Crystal record: TaNb6Mo2 (C2/m)

The starting structure is a calculated one from the Alexandria database (agm005732746).

Structure relaxed by r2SCAN in our DFT code. Also run on that structure: the hybrid HSE06 (our DFT code). Relaxed separately: PBEsol (our DFT code) and the machine-learned potential PET-OMat-S.

Computing times, on virtual CPUs of a shared AMD EPYC server
Method | k-points | One run
r2SCAN (our DFT code) | 11×11×4 | 2 min on 1 CPU
r2SCAN (VASP) | 11×11×4 | not given
PBEsol (our DFT code) | 11×11×4 | 80 s on 1 CPU
MS1 (VASP) | 11×11×4 | not given
r2SCAN+SOC (our DFT code) | 11×11×4 | 82 s on 6 CPUs
HSE06 (our DFT code) | 10×10×4 | 62 s on 12 CPUs
PET-OMat-S | n/a | under 1 s on 1 CPU
One run is the wall time to compute the 9-atom cell from scratch, at fixed geometry with those k-points, plus any analysis of its bands, orbitals and charges, which differs between methods.

HSE06 tends to make a metal's bands too wide and its moments too large, so a GGA is often nearer to measurement. The density of states is a broadened average over interpolated bands, and can be 20% or more from the value at the Fermi level itself.

Property | Method and value
Formation energy (eV/atom) | r2SCAN gives −0.077, PBEsol gives −0.074, PET-OMat-S gives −0.058
Volume per atom (Å³) | r2SCAN gives 17.42, PBEsol gives 16.97, PET-OMat-S gives 17.66
Bulk modulus (GPa) | PBEsol gives 203, PET-OMat-S gives 189
Density of states at E_F (states/eV per atom) | r2SCAN gives 1.04, HSE06 gives 0.91, PBEsol gives 1.06
Highest phonon at Γ (cm⁻¹) | PBEsol gives 233, PET-OMat-S gives 223

It has no band gap in r2SCAN, and the states at the Fermi level are mainly Nb d. It has none in HSE06 either.

At 0 K, PBEsol finds no imaginary vibration at the zone centre.

data_TaNb6Mo2
_symmetry_space_group_name_H-M 'C2/m'
_symmetry_Int_Tables_number 12
_cell_length_a 10.408
_cell_length_b 3.252
_cell_length_c 9.845
_cell_angle_alpha 90
_cell_angle_beta 109.77
_cell_angle_gamma 90
loop_
_atom_site_label
_atom_site_fract_x
_atom_site_fract_y
_atom_site_fract_z
Nb1 0.0046 0 0.3289
Nb2 0.3263 0 0.1136
Nb3 0.3308 0 0.4383
Mo1 0.6645 0 0.2218
Ta1 0 0 0